Relaxed structures: ScGa

In ScGa, a fraction x of the Ga atoms was replaced by Al. Every composition used one cell of 8 atoms with 4 of these sites, and the atoms and the lattice relaxed.

ScGa (P21/m), relaxed in r2SCAN (our DFT code):
{"group": "P2_1/m", "cell": {"a": 4.043, "b": 3.872, "c": 5.474, "beta": 111.67}, "sites": [["Ga", "2e", 0.4196, 0.75, 0.8389], ["Sc", "2e", 0.1379, 0.75, 0.2758]]}

ScGa (P21/m), relaxed in PBEsol (our DFT code):
{"group": "P2_1/m", "cell": {"a": 3.974, "b": 3.846, "c": 5.447, "beta": 111.38}, "sites": [["Ga", "2e", 0.4191, 0.75, 0.838], ["Sc", "2e", 0.1395, 0.75, 0.2792]]}

ScGa (P21/m), relaxed in SG4 (VASP):
{"group": "P2_1/m", "cell": {"a": 3.932, "b": 3.882, "c": 5.46, "beta": 111.08}, "sites": [["Ga", "2e", 0.4201, 0.75, 0.8399], ["Sc", "2e", 0.1409, 0.75, 0.2821]]}

ScGa (started in P21/m), relaxed in r2SCAN+D3(BJ)-ATM (our DFT code):
{"group": "Cmcm", "cell": {"a": 4.024, "b": 10.138, "c": 3.855}, "sites": [["Ga", "4c", 0, 0.4193, 0.25], ["Sc", "4c", 0, 0.1382, 0.25]]}

ScGa (P21/m), relaxed in HSE06 (our DFT code):
{"group": "P2_1/m", "cell": {"a": 4.073, "b": 3.883, "c": 5.479, "beta": 111.8}, "sites": [["Ga", "2e", 0.4195, 0.75, 0.8388], ["Sc", "2e", 0.1371, 0.75, 0.2744]]}

ScGa (P21/m), relaxed in LDA (CP2K):
{"group": "P2_1/m", "cell": {"a": 3.914, "b": 3.81, "c": 5.382, "beta": 111.31}, "sites": [["Ga", "2e", 0.4188, 0.75, 0.8374], ["Sc", "2e", 0.1399, 0.75, 0.2799]]}

Sc4AlGa3 (Cm), relaxed in PBEsol (our DFT code) (doubtful: two programs disagree under PBEsol):
{"group": "Cm", "cell": {"a": 7.048, "b": 8.229, "c": 5.576, "beta": 108.37}, "sites": [["Al", "2a", 0.0914, 0, 0.853], ["Ga", "2a", 0.0835, 0.5, 0.847], ["Ga", "4b", 0.1629, 0.2492, 0.1522], ["Sc", "2a", 0.4466, 0.5, 0.3018], ["Sc", "2a", 0.4557, 0, 0.3072], ["Sc", "4b", 0.2986, 0.2524, 0.6933]]}

Sc2AlGa (Amm2), relaxed in r2SCAN (our DFT code):
{"group": "Amm2", "cell": {"a": 4.172, "b": 3.538, "c": 10.761}, "sites": [["Al", "2a", 0, 0, 0.5723], ["Ga", "2b", 0.5, 0, 0.4256], ["Sc", "2a", 0, 0, 0.8469], ["Sc", "2b", 0.5, 0, 0.1553]]}

Sc2AlGa (Amm2), relaxed in PBEsol (our DFT code):
{"group": "Amm2", "cell": {"a": 4.192, "b": 3.418, "c": 10.769}, "sites": [["Al", "2b", 0.5, 0, 0.5718], ["Ga", "2a", 0, 0, 0.426], ["Sc", "2a", 0, 0, 0.1584], ["Sc", "2b", 0.5, 0, 0.8437]]}

Sc2AlGa (started in Amm2), relaxed in SG4 (VASP):
{"group": "Pm", "cell": {"a": 3.424, "b": 4.2, "c": 5.658, "beta": 107.6}, "sites": [["Al", "1a", 0.5716, 0, 0.1432], ["Ga", "1b", 0.4263, 0.5, 0.8526], ["Sc", "1a", 0.8437, 0, 0.6875], ["Sc", "1b", 0.1584, 0.5, 0.3167]]}

Sc2AlGa (started in Amm2), relaxed in r2SCAN+D3(BJ)-ATM (our DFT code):
{"group": "Pm", "cell": {"a": 3.506, "b": 4.163, "c": 5.645, "beta": 108.08}, "sites": [["Al", "1a", 0.5721, 0, 0.1442], ["Ga", "1b", 0.4258, 0.5, 0.8516], ["Sc", "1a", 0.8462, 0, 0.6924], ["Sc", "1b", 0.1559, 0.5, 0.3118]]}

Sc2AlGa (started in Amm2), relaxed in HSE06 (our DFT code):
{"group": "Pm", "cell": {"a": 3.535, "b": 4.187, "c": 5.673, "beta": 108.15}, "sites": [["Al", "1b", 0.5728, 0.5, 0.146], ["Ga", "1a", 0.4254, 0, 0.8505], ["Sc", "1a", 0.1553, 0, 0.3105], ["Sc", "1b", 0.8465, 0.5, 0.693]]}

Sc2AlGa (Amm2), relaxed in LDA (CP2K):
{"group": "Amm2", "cell": {"a": 4.126, "b": 3.401, "c": 10.606}, "sites": [["Al", "2b", 0.5, 0, 0.5723], ["Ga", "2a", 0, 0, 0.4256], ["Sc", "2a", 0, 0, 0.1575], ["Sc", "2b", 0.5, 0, 0.8446]]}

Sc4Al3Ga (Cm), relaxed in PBEsol (our DFT code):
{"group": "Cm", "cell": {"a": 6.704, "b": 8.536, "c": 5.686, "beta": 106.8}, "sites": [["Al", "2a", 0.386, 0, 0.1432], ["Al", "4b", 0.3407, 0.2521, 0.858], ["Ga", "2a", 0.4349, 0.5, 0.1459], ["Sc", "2a", 0.0449, 0, 0.6719], ["Sc", "2a", 0.0464, 0.5, 0.686], ["Sc", "4b", 0.2032, 0.2644, 0.3185]]}

ScAl (P21/m), relaxed in r2SCAN (our DFT code):
{"group": "P2_1/m", "cell": {"a": 3.369, "b": 4.339, "c": 5.767, "beta": 106.93}, "sites": [["Al", "2e", 0.4303, 0.75, 0.8602], ["Sc", "2e", 0.1599, 0.75, 0.3205]]}

ScAl (started in P21/m), relaxed in PBEsol (our DFT code):
{"group": "Cmcm", "cell": {"a": 3.294, "b": 11.012, "c": 4.335}, "sites": [["Al", "4c", 0, 0.4303, 0.25], ["Sc", "4c", 0, 0.1626, 0.25]]}

ScAl (P21/m), relaxed in SG4 (VASP):
{"group": "P2_1/m", "cell": {"a": 3.306, "b": 4.34, "c": 5.754, "beta": 106.68}, "sites": [["Al", "2e", 0.4305, 0.75, 0.8608], ["Sc", "2e", 0.1622, 0.75, 0.3245]]}

ScAl (P21/m), relaxed in HSE06 (our DFT code):
{"group": "P2_1/m", "cell": {"a": 3.393, "b": 4.331, "c": 5.764, "beta": 107.11}, "sites": [["Al", "2e", 0.4289, 0.25, 0.858], ["Sc", "2e", 0.1594, 0.25, 0.319]]}
